FeCoNi2Si8 (P4mm)

This crystal was modelled from RuCoNi2Si8 (P4mm; itself made from NiSi2 by substitution) by replacing Ru by Fe.

How was it computed?
PBE: plane-wave DFT (VASP), gave the structure
PET-OMat-S: machine-learned potential, relaxed for itself

Computing times, on virtual CPUs of a shared server
Method | k-points | One run
PBE (VASP) | 8×8×3 | 1.8 min on 2 CPUs
PET-OMat-S | n/a | under 1 s on 1 CPU
One run is the wall time to compute the 12-atom cell from scratch, at fixed geometry with those k-points, plus any analysis of its bands, orbitals and charges, which differs between methods.

The density of states is a broadened average over interpolated bands, and can be 20% or more from the value at the Fermi level itself. The properties listed below are for a state with no moment on Co, Fe or Ni.

Where are the atoms?
{"space_group": "P4mm (No. 99)", "abc_angstrom": [3.801, 3.801, 10.839], "angles": [90, 90, 90], "sites": [["Si", "2c", 0, 0.5, 0.1248], ["Si", "2c", 0, 0.5, 0.3797], ["Si", "2c", 0, 0.5, 0.6245], ["Si", "2c", 0, 0.5, 0.8711], ["Co", "1b", 0.5, 0.5, 0.7543], ["Ni", "1a", 0, 0, 0.0007], ["Ni", "1b", 0.5, 0.5, 0.2465], ["Fe", "1a", 0, 0, 0.4983]]}

What does the calculation predict?
Method | Formation energy (eV/atom) | Volume per atom (Å³) | Bulk modulus (GPa) | Density of states within 0.4 eV of E_F (states/eV per atom)
PBE | −0.395 | 13.05 | n/a | 0.34
PET-OMat-S | −0.379 | 13.02 | 145 | n/a

It has no band gap in PBE. The tight-binding model GFN1-xTB disagrees on the volume per atom, giving 14.34 Å³.

What is known of its stability?
At 0 K, PET-OMat-S finds no imaginary vibration in a supercell of 48 atoms.